Co3Ni5 (P4/mmm)

This crystal was modelled from Co3Pd5 (P4/mmm) by replacing Pd by Cu, then replacing Cu by Ni.

How was it computed?
PBEsol: plane-wave DFT (VASP), gave the structure
HSE06: hybrid DFT (our DFT code), at the PBEsol geometry

Computing times, on virtual CPUs of a shared AMD EPYC server
Method | k-points | One run
PBEsol (VASP) | 15×15×3 | not given
r2SCAN (our DFT code) | 15×15×3 | 2.1 min on 2 CPUs
HSE06 (our DFT code) | 12×12×3 | 90 s on 12 CPUs
HSE12s (our DFT code) | 12×12×3 | 77 s on 12 CPUs
PBEsol+DMFT (w2dynamics) | 14×14×2 | not given
One run is the wall time to compute the 8-atom cell from scratch, at fixed geometry with those k-points, plus any analysis of its bands, orbitals and charges, which differs between methods. DMFT's k-points and times are for primitive cells, which can have fewer atoms, and one run covers its bands and all the iterations of its loop.

In a related crystal, the magnetocrystalline anisotropy (positive for an easy axis) still moved with levels on about a quarter more k-points along each axis than its usual fine mesh. The anisotropy is the energy with the spins across an axis, as a mean over such directions, less that with them along it. Here that axis is the crystal's main axis of symmetry. It is the spin-orbit part alone, with no dipolar or shape energy, for a perfectly ordered crystal at 0 K, from the magnetic force theorem on a finer k-mesh than the one listed (in the first method, 26×26×5). In tests on 17 metals, PBEsol gave the measured sign for 16, but came within a factor of two for only 10. HSE06 tends to make a metal's bands too wide and its moments too large, so a GGA is often nearer to measurement. Bulk Co3Ni5 was computed with parallel spins. At its relaxed geometry under PBEsol, the lower of two antiparallel starts ends within 15 meV per magnetic atom, so the true order is left open.

Where are the atoms?
The crystal is tetragonal, P4/mmm (No. 123), with a = 2.436 Å, c = 13.982 Å. Its sites are Co 1a (0, 0, 0), 2h (1/2, 1/2, 0.3738); Ni 1b (0, 0, 1/2), 2g (0, 0, 0.2509), 2h (1/2, 1/2, 0.1236).

What does the calculation predict?
Property | Method and value
Formation energy (eV/atom) | PBEsol gives −0.008
Spin moment per atom (μB) | PBEsol gives 1.02, HSE06 gives 1.16
Volume per atom (Å³) | PBEsol gives 10.38
Magnetocrystalline anisotropy (positive for an easy axis), in meV/atom | PBEsol gives 0.040

It has no band gap in PBEsol, and the states at the Fermi level are mainly Ni d and Co d. It has none in HSE06 or HSE12s either. Dynamical mean-field theory (PBEsol+DMFT in w2dynamics; U = 7.3 eV and J = 0.88 eV on Co d; U = 8.5 eV and J = 0.93 eV on Ni d) describes the paramagnet at 600 K. Such results depend on U and J. The paramagnet is a metal whose quasiparticles are damped, so its mass enhancement is rough. It has a mass enhancement of 2.4 and unscreened d moments of up to 1.0 μB.

What is known of its stability?
At 0 K, PBEsol in our DFT code finds no imaginary vibration at the zone centre.